Crystal record: AgLiZnGeTe4 (I-4)

AgLiZnGeTe4 was modelled from AgCuZnGeTe4 (I-4) by replacing Cu by Li.

Structure relaxed by r2SCAN in the program VASP. Also run on that structure: the hybrid HSE06 (VASP). Relaxed separately: PBEsol (GPAW) and the machine-learned potential PET-OMAD-S.

Computing times, on virtual CPUs of a shared Intel Xeon server
Method | k-points | One run
r2SCAN (VASP) | 8×8×8 | not given
r2SCAN (GPAW) | 8×8×8 | 7.5 min on 8 CPUs
PBEsol (GPAW) | 8×8×8 | 3 min on 4 CPUs
HSE06 (VASP) | 5×5×5 | not given
PET-OMAD-S | n/a | under 1 s on 1 CPU
One run is the wall time to compute the 8-atom cell from scratch, at fixed geometry with those k-points, plus any analysis of its bands, orbitals and charges, which differs between methods.

Spin-orbit coupling is left out of the properties listed below, though the crystal holds Te.

Property | Method and value
Band gap (eV) | r2SCAN gives 0.39, HSE06 gives 0.85, PBEsol gives 0.10
Formation energy (eV/atom) | r2SCAN gives −0.400, PBEsol gives −0.273, PET-OMAD-S gives −0.272
Volume per atom (Å³) | r2SCAN gives 29.96, PBEsol gives 29.09, PET-OMAD-S gives 29.17
Bulk modulus (GPa) | PET-OMAD-S gives 37
Harmonic-mean electron mass (m_e) | r2SCAN gives 0.254
Harmonic-mean hole mass (m_e) | r2SCAN gives 0.25

In r2SCAN the valence edge is mainly Te p; the conduction edge is mainly Te p and Ge s.

At 0 K, PET-OMAD-S finds no imaginary vibration in a supercell of 64 atoms.

The crystal is tetragonal (I-4). Its primitive cell in extended XYZ format, in Å:
8
Lattice="3.043 -3.043 6.4719 -3.043 3.043 6.4719 -3.043 -3.043 -6.4719" pbc="T T T"
Li 0 0 6.472
Zn -3.043 0 3.236
Ge 0 -3.043 3.236
Ag 0 0 0
Te -1.52 1.469 8.157
Te -1.574 -1.523 -1.685
Te -1.523 -4.512 1.685
Te -1.469 -1.52 4.786

Li has 4 Te at 2.70 Å; Zn has 4 Te at 2.68 Å; Ag has 4 Te at 2.76 Å.